Relaxed structures: Li6MgCl8

In Li6MgCl8, every Mg atom was replaced by Ca, Co, Zn or Cd. Each began in the structure of Li6MgCl8, and the atoms and the lattice relaxed within its symmetry.

Li6MgCl8 (Fm-3m), relaxed in PBE (VASP):
{"group": "Fm-3m", "cell": {"a": 10.346}, "sites": [["Cl", "8c", 0.25, 0.25, 0.25], ["Cl", "24e", 0, 0, 0.2416], ["Li", "24d", 0, 0.25, 0.25], ["Mg", "4a", 0, 0, 0]]}

Li6CaCl8 (Fm-3m), relaxed in PBEsol (GPAW):
{"group": "Fm-3m", "cell": {"a": 10.363}, "sites": [["Ca", "4a", 0, 0, 0], ["Cl", "8c", 0.25, 0.25, 0.25], ["Cl", "24e", 0, 0, 0.2553], ["Li", "24d", 0, 0.25, 0.25]]}

Li6ZnCl8 (Fm-3m), relaxed in PBEsol (GPAW):
{"group": "Fm-3m", "cell": {"a": 10.173}, "sites": [["Cl", "8c", 0.25, 0.25, 0.25], ["Cl", "24e", 0, 0, 0.2406], ["Li", "24d", 0, 0.25, 0.25], ["Zn", "4a", 0, 0, 0]]}

Li6CdCl8 (Fm-3m), relaxed in PBEsol (GPAW):
{"group": "Fm-3m", "cell": {"a": 10.29}, "sites": [["Cd", "4a", 0, 0, 0], ["Cl", "8c", 0.25, 0.25, 0.25], ["Cl", "24e", 0, 0, 0.2515], ["Li", "24d", 0, 0.25, 0.25]]}

Li6CdCl8 (Fm-3m), held on the lattice of Li6MgCl8, relaxed in PBEsol (GPAW):
{"group": "Fm-3m", "cell": {"a": 10.205}, "sites": [["Cd", "4a", 0, 0, 0], ["Cl", "8c", 0.25, 0.25, 0.25], ["Cl", "24e", 0, 0, 0.2529], ["Li", "24d", 0, 0.25, 0.25]]}
